Relaxed structures: Ru3Al2B2

In Ru3Al2B2, every Al atom was replaced by Si, Ga or In. Each began in the structure of Ru3Al2B2, and the atoms and the lattice relaxed within its symmetry.

Ru3Al2B2 (Cmmm), relaxed in r2SCAN (our DFT code):
{"group": "Cmmm", "cell": {"a": 3.025, "b": 17.647, "c": 2.917}, "sites": [["Al", "4j", 0, 0.421, 0.5], ["B", "4j", 0, 0.2779, 0.5], ["Ru", "2a", 0, 0, 0], ["Ru", "4i", 0, 0.1749, 0]]}

Ru3Al2B2 (Cmmm), relaxed in PBEsol (our DFT code):
{"group": "Cmmm", "cell": {"a": 3.024, "b": 17.621, "c": 2.902}, "sites": [["Al", "4j", 0, 0.4208, 0.5], ["B", "4j", 0, 0.2779, 0.5], ["Ru", "2a", 0, 0, 0], ["Ru", "4i", 0, 0.1752, 0]]}

Ru3Al2B2 (Cmmm), relaxed in r2SCAN+SOC (our DFT code):
{"group": "Cmmm", "cell": {"a": 3.024, "b": 17.652, "c": 2.917}, "sites": [["Al", "4j", 0, 0.421, 0.5], ["B", "4j", 0, 0.2779, 0.5], ["Ru", "2a", 0, 0, 0], ["Ru", "4i", 0, 0.1749, 0]]}

Ru3Al2B2 (Cmmm), relaxed in TM (VASP):
{"group": "Cmmm", "cell": {"a": 3.024, "b": 17.589, "c": 2.915}, "sites": [["Al", "4j", 0, 0.4206, 0.5], ["B", "4j", 0, 0.2779, 0.5], ["Ru", "2a", 0, 0, 0], ["Ru", "4i", 0, 0.1748, 0]]}

Ru3Al2B2 (Cmmm), relaxed in HSE06 (our DFT code):
{"group": "Cmmm", "cell": {"a": 2.997, "b": 17.653, "c": 2.905}, "sites": [["Al", "4j", 0, 0.4217, 0.5], ["B", "4j", 0, 0.2782, 0.5], ["Ru", "2a", 0, 0, 0], ["Ru", "4i", 0, 0.1745, 0]]}

Ru3Al2B2 (Cmmm), relaxed in optB88-vdW (CP2K):
{"group": "Cmmm", "cell": {"a": 3.032, "b": 17.929, "c": 2.945}, "sites": [["Al", "4j", 0, 0.4213, 0.5], ["B", "4j", 0, 0.2769, 0.5], ["Ru", "2a", 0, 0, 0], ["Ru", "4i", 0, 0.1741, 0]]}

Ru3Si2B2 (Cmmm), unstable to distortion according to a learned potential, relaxed in PBEsol (our DFT code):
{"group": "Cmmm", "cell": {"a": 2.965, "b": 17.851, "c": 2.838}, "sites": [["B", "4j", 0, 0.2732, 0.5], ["Ru", "2a", 0, 0, 0], ["Ru", "4i", 0, 0.1671, 0], ["Si", "4j", 0, 0.4191, 0.5]]}

Ru3Si2B2 (Cmmm), unstable to distortion according to a learned potential, relaxed in r2SCAN+SOC (our DFT code):
{"group": "Cmmm", "cell": {"a": 2.986, "b": 17.851, "c": 2.851}, "sites": [["B", "4j", 0, 0.2682, 0.5], ["Ru", "2a", 0, 0, 0], ["Ru", "4i", 0, 0.1624, 0], ["Si", "4j", 0, 0.4186, 0.5]]}

Ru3Si2B2 (Cmmm), unstable to distortion according to a learned potential, relaxed in TM (VASP):
{"group": "Cmmm", "cell": {"a": 2.976, "b": 17.811, "c": 2.848}, "sites": [["B", "4j", 0, 0.2709, 0.5], ["Ru", "2a", 0, 0, 0], ["Ru", "4i", 0, 0.1648, 0], ["Si", "4j", 0, 0.4188, 0.5]]}

Ru3Si2B2 (Cmmm), unstable to distortion according to a learned potential, relaxed in HSE06 (our DFT code):
{"group": "Cmmm", "cell": {"a": 2.975, "b": 17.778, "c": 2.837}, "sites": [["B", "4j", 0, 0.2672, 0.5], ["Ru", "2a", 0, 0, 0], ["Ru", "4i", 0, 0.1616, 0], ["Si", "4j", 0, 0.4184, 0.5]]}

Ru3Si2B2 (Cmmm), unstable to distortion according to a learned potential, relaxed in optB88-vdW (CP2K):
{"group": "Cmmm", "cell": {"a": 3.017, "b": 18.13, "c": 2.89}, "sites": [["B", "4j", 0, 0.2653, 0.5], ["Ru", "2a", 0, 0, 0], ["Ru", "4i", 0, 0.1614, 0], ["Si", "4j", 0, 0.4183, 0.5]]}

Ru3Ga2B2 (Cmmm), relaxed in PBEsol (our DFT code):
{"group": "Cmmm", "cell": {"a": 3.035, "b": 17.844, "c": 2.898}, "sites": [["B", "4j", 0, 0.2769, 0.5], ["Ga", "4j", 0, 0.4197, 0.5], ["Ru", "2a", 0, 0, 0], ["Ru", "4i", 0, 0.1761, 0]]}

Ru3Ga2B2 (Cmmm), relaxed in r2SCAN+SOC (our DFT code):
{"group": "Cmmm", "cell": {"a": 3.04, "b": 17.859, "c": 2.915}, "sites": [["B", "4j", 0, 0.2769, 0.5], ["Ga", "4j", 0, 0.4199, 0.5], ["Ru", "2a", 0, 0, 0], ["Ru", "4i", 0, 0.176, 0]]}

Ru3Ga2B2 (Cmmm), relaxed in TM (VASP):
{"group": "Cmmm", "cell": {"a": 3.042, "b": 17.793, "c": 2.918}, "sites": [["B", "4j", 0, 0.2768, 0.5], ["Ga", "4j", 0, 0.4189, 0.5], ["Ru", "2a", 0, 0, 0], ["Ru", "4i", 0, 0.1761, 0]]}

Ru3Ga2B2 (Cmmm), relaxed in HSE06 (our DFT code):
{"group": "Cmmm", "cell": {"a": 3.02, "b": 17.883, "c": 2.902}, "sites": [["B", "4j", 0, 0.2771, 0.5], ["Ga", "4j", 0, 0.4203, 0.5], ["Ru", "2a", 0, 0, 0], ["Ru", "4i", 0, 0.1761, 0]]}

Ru3Ga2B2 (Cmmm), relaxed in optB88-vdW (CP2K):
{"group": "Cmmm", "cell": {"a": 3.042, "b": 18.403, "c": 2.949}, "sites": [["B", "4j", 0, 0.2754, 0.5], ["Ga", "4j", 0, 0.4199, 0.5], ["Ru", "2a", 0, 0, 0], ["Ru", "4i", 0, 0.1759, 0]]}

Ru3In2B2 (Cmmm), relaxed in PBEsol (our DFT code):
{"group": "Cmmm", "cell": {"a": 2.977, "b": 20.986, "c": 2.894}, "sites": [["B", "4j", 0, 0.2744, 0.5], ["In", "4j", 0, 0.412, 0.5], ["Ru", "2a", 0, 0, 0], ["Ru", "4i", 0, 0.1876, 0]]}

Ru3In2B2 (Cmmm), relaxed in r2SCAN+SOC (our DFT code):
{"group": "Cmmm", "cell": {"a": 2.987, "b": 21.038, "c": 2.919}, "sites": [["B", "4j", 0, 0.2745, 0.5], ["In", "4j", 0, 0.4122, 0.5], ["Ru", "2a", 0, 0, 0], ["Ru", "4i", 0, 0.1882, 0]]}

Ru3In2B2 (Cmmm), relaxed in TM (VASP):
{"group": "Cmmm", "cell": {"a": 2.983, "b": 20.933, "c": 2.91}, "sites": [["B", "4j", 0, 0.2743, 0.5], ["In", "4j", 0, 0.4116, 0.5], ["Ru", "2a", 0, 0, 0], ["Ru", "4i", 0, 0.1874, 0]]}

Ru3In2B2 (Cmmm), relaxed in HSE06 (our DFT code):
{"group": "Cmmm", "cell": {"a": 2.998, "b": 20.723, "c": 2.925}, "sites": [["B", "4j", 0, 0.2756, 0.5], ["In", "4j", 0, 0.4134, 0.5], ["Ru", "2a", 0, 0, 0], ["Ru", "4i", 0, 0.1892, 0]]}

Ru3In2B2 (Cmmm), relaxed in optB88-vdW (CP2K):
{"group": "Cmmm", "cell": {"a": 3.003, "b": 21.577, "c": 2.937}, "sites": [["B", "4j", 0, 0.2734, 0.5], ["In", "4j", 0, 0.4117, 0.5], ["Ru", "2a", 0, 0, 0], ["Ru", "4i", 0, 0.1879, 0]]}

Ru3Ga2B2 (Cmmm), held on the lattice of Ru3Al2B2, relaxed in r2SCAN (our DFT code):
{"group": "Cmmm", "cell": {"a": 3.025, "b": 17.648, "c": 2.917}, "sites": [["B", "4j", 0, 0.2771, 0.5], ["Ga", "4j", 0, 0.4197, 0.5], ["Ru", "2a", 0, 0, 0], ["Ru", "4i", 0, 0.1757, 0]]}

Ru3Ga2B2 (Cmmm), held on the lattice of Ru3Al2B2, relaxed in PBEsol (our DFT code):
{"group": "Cmmm", "cell": {"a": 3.024, "b": 17.621, "c": 2.902}, "sites": [["B", "4j", 0, 0.2771, 0.5], ["Ga", "4j", 0, 0.4195, 0.5], ["Ru", "2a", 0, 0, 0], ["Ru", "4i", 0, 0.1758, 0]]}

Ru3Ga2B2 (Cmmm), held on the lattice of Ru3Al2B2, relaxed in r2SCAN+SOC (our DFT code):
{"group": "Cmmm", "cell": {"a": 3.024, "b": 17.652, "c": 2.917}, "sites": [["B", "4j", 0, 0.2771, 0.5], ["Ga", "4j", 0, 0.4197, 0.5], ["Ru", "2a", 0, 0, 0], ["Ru", "4i", 0, 0.1757, 0]]}

Ru3Ga2B2 (Cmmm), held on the lattice of Ru3Al2B2, relaxed in TM (VASP):
{"group": "Cmmm", "cell": {"a": 3.024, "b": 17.588, "c": 2.915}, "sites": [["B", "4j", 0, 0.2771, 0.5], ["Ga", "4j", 0, 0.4188, 0.5], ["Ru", "2a", 0, 0, 0], ["Ru", "4i", 0, 0.1757, 0]]}

Ru3Ga2B2 (Cmmm), held on the lattice of Ru3Al2B2, relaxed in HSE06 (our DFT code):
{"group": "Cmmm", "cell": {"a": 2.996, "b": 17.656, "c": 2.905}, "sites": [["B", "4j", 0, 0.2773, 0.5], ["Ga", "4j", 0, 0.4202, 0.5], ["Ru", "2a", 0, 0, 0], ["Ru", "4i", 0, 0.1756, 0]]}

Ru3Ga2B2 (Cmmm), held on the lattice of Ru3Al2B2, relaxed in optB88-vdW (CP2K):
{"group": "Cmmm", "cell": {"a": 3.032, "b": 17.929, "c": 2.945}, "sites": [["B", "4j", 0, 0.2758, 0.5], ["Ga", "4j", 0, 0.4195, 0.5], ["Ru", "2a", 0, 0, 0], ["Ru", "4i", 0, 0.1753, 0]]}
